Crystal record: NaBaHfBiO6 (P4/nmm)

This crystal was built from NaBaHfBiO6 (F-43m) by rearranging the Na and Ba atoms into a pattern of space group P4/nmm.

How was it computed?
VASP relaxed the cell in r2SCAN, with PBE PAW potentials (O, Na_pv, Ba_sv_GW, Hf_pv, Bi_d), a 520 eV cutoff, Gaussian smearing of 0.02 eV. That geometry also served for the hybrid HSEsol (VASP). A copy was also relaxed with PBE (VASP).

Computing times, on virtual CPUs of a shared server
Method | k-points | One run
r2SCAN (VASP) | 4×4×3 | not given
r2SCAN (GPAW) | 4×4×3 | 18 min on 8 CPUs
PBE (VASP) | 4×4×3 | not given
mBJ (VASP) | 4×4×3 | not given
HSEsol (VASP) | 2×2×2 | not given
One run is the wall time to compute the 20-atom cell from scratch, at fixed geometry with those k-points, plus any analysis of its bands, orbitals and charges, which differs between methods.

A machine-learned potential finds that this structure, once disturbed, distorts and gains at least 8 meV per atom. Spin-orbit coupling is left out of the properties listed below, though the crystal holds Bi.

Where are the atoms?
The crystal is tetragonal (P4/nmm). Its primitive cell in POSCAR format:
NaBaHfBiO6
1.0
-2.927 -4.1394 -2.927
-2.927 4.1394 -2.927
5.8812 0 -5.8812
O Na Ba Hf Bi
12 2 2 2 2
Direct
0.248 0.248 0.4941
0.748 0.748 0.0059
0.752 0.752 0.4941
0.252 0.252 0.0059
0.248 0.752 0.4941
0.748 0.252 0.0059
0.752 0.248 0.4941
0.252 0.748 0.0059
0 0 0.7488
0.5 0.5 0.2482
0 0 0.2518
0.5 0.5 0.7512
0.5 0 0.75
0 0.5 0.75
0 0.5 0.25
0.5 0 0.25
0 0 0.5094
0.5 0.5 0.9906
0 0 0.9951
0.5 0.5 0.5049

What does the calculation predict?
Method | Band gap (eV) | Formation energy (eV/atom) | Volume per atom (Å³)
r2SCAN | 2.01 | −2.486 | 14.25
HSEsol | 3.02 | n/a | n/a
PBE | 1.23 | −2.237 | 14.67

In r2SCAN the gap is nearly direct in this ordered cell; the valence edge is mainly O p; the conduction edge is mainly O p, Bi s and Hf d.

What is known of its stability?
At 0 K, the machine-learned potential SevenNet-0 finds it unstable, with imaginary vibration at the zone centre (down to 89i cm⁻¹).